Crystal record: Co3SiGe (P-6m2)

This crystal was modelled from Co3Ge2 (P-6m2) by making a 1 + 1 superlattice of Ge and Si (0001) planes.

VASP relaxed the cell in PBEsol, with PBE PAW potentials (Si, Co, Ge_d), a 500 eV cutoff, Gaussian smearing of 0.1 eV. That geometry also served for r2SCAN+rVV10 (VASP). A copy was also relaxed with the machine-learned potential PET-OMat-S.

Computing times, on virtual CPUs of a shared server
Method | k-points | One run
PBEsol (VASP) | 11×11×8 | 3 min on 1 CPU
r2SCAN+rVV10 (VASP) | 11×11×8 | 6.5 min on 4 CPUs
PET-OMat-S | n/a | under 1 s on 1 CPU
One run is the wall time to compute the 5-atom cell from scratch, at fixed geometry with those k-points, plus any analysis of its bands, orbitals and charges, which differs between methods.

The density of states is a broadened average over interpolated bands, and can be 20% or more from the value at the Fermi level itself. Bulk Co3SiGe (1 + 1 superlattice) was computed with parallel spins. At its relaxed geometry under PBEsol, the lower of two antiparallel starts ends within 15 meV per magnetic atom, so the true order is left open.

Property | Method and value
Formation energy (eV/atom) | PBEsol gives −0.252, PET-OMat-S gives −0.157
Spin moment per atom (μB) | PBEsol gives 0.35, r2SCAN+rVV10 gives 0.52
Volume per atom (Å³) | PBEsol gives 12.04, PET-OMat-S gives 12.53
Bulk modulus (GPa) | PET-OMat-S gives 175
Density of states within 0.4 eV of E_F (states/eV per atom) | PBEsol gives 1.00, r2SCAN+rVV10 gives 0.72

It has no band gap in PBEsol, and the states at the Fermi level are mainly Co d.

At 0 K, PET-OMat-S finds no imaginary vibration in a supercell of 40 atoms.

{"space_group": "P-6m2 (No. 187)", "abc_angstrom": [3.845, 3.845, 4.702], "angles": [90, 90, 120], "sites": [["Co", "2h", 0.3333, 0.6667, 0.2384], ["Co", "1b", 0, 0, 0.5], ["Si", "1a", 0, 0, 0], ["Ge", "1f", 0.6667, 0.3333, 0.5]]}